Co5NiGa6 (Cmmm)

The starting structure is a calculated one from the Alexandria database (agm006099077).

PBEsol: plane-wave DFT (our DFT code), gave the structure
HSE06: hybrid DFT (our DFT code), at the PBEsol geometry
PET-OMat-S: machine-learned potential, relaxed for itself
r2SCAN: meta-GGA DFT (VASP), at the PBEsol geometry

Computing times, on virtual CPUs of a shared AMD EPYC server
Method | k-points | One run
PBEsol (our DFT code) | 8×8×6 | 95 s on 2 CPUs
r2SCAN (VASP) | 8×8×6 | not given
HSE06 (our DFT code) | 8×8×6 | 2.1 min on 16 CPUs
HISS (our DFT code) | 8×8×6 | 2.8 min on 16 CPUs
PET-OMat-S | n/a | under 1 s on 1 CPU
One run is the wall time to compute the 12-atom cell from scratch, at fixed geometry with those k-points, plus any analysis of its bands, orbitals and charges, which differs between methods.

HSE06 tends to make a metal's bands too wide and its moments too large, so a GGA is often nearer to measurement. The density of states is a broadened average over interpolated bands, and can be 20% or more from the value at the Fermi level itself. The spins were started parallel, and another order may lie lower.

{"space_group": "Cmmm (No. 65)", "abc_angstrom": [4.016, 12.054, 5.727], "angles": [90, 90, 90], "sites": [["Co", "2a", 0, 0, 0], ["Co", "4i", 0, 0.3348, 0], ["Co", "4j", 0, 0.3343, 0.5], ["Ni", "2d", 0, 0, 0.5], ["Ga", "4l", 0, 0.5, 0.2482], ["Ga", "8n", 0, 0.1678, 0.2488]]}

Formation energy (eV/atom): PBEsol gives −0.337, PET-OMat-S gives −0.276
Spin moment per atom (μB): PBEsol gives 0.14, HSE06 gives 0.43, r2SCAN gives 0.26
Volume per atom (Å³): PBEsol gives 11.55, PET-OMat-S gives 12.06
Bulk modulus (GPa): PBEsol gives 193, PET-OMat-S gives 165
Density of states within 0.4 eV of E_F (states/eV per atom): PBEsol gives 0.57, HSE06 gives 0.30, r2SCAN gives 0.43
Shear modulus (GPa): PBEsol gives 55, PET-OMat-S gives 43
Debye temperature from elasticity (K): PBEsol gives 362, PET-OMat-S gives 325
Highest phonon at Γ (cm⁻¹): PBEsol gives 272, PET-OMat-S gives 255

It has no band gap in PBEsol, and the states at the Fermi level are mainly Co d. It has none in HSE06 or HISS either.

At 0 K, PBEsol finds no imaginary vibration at the zone centre.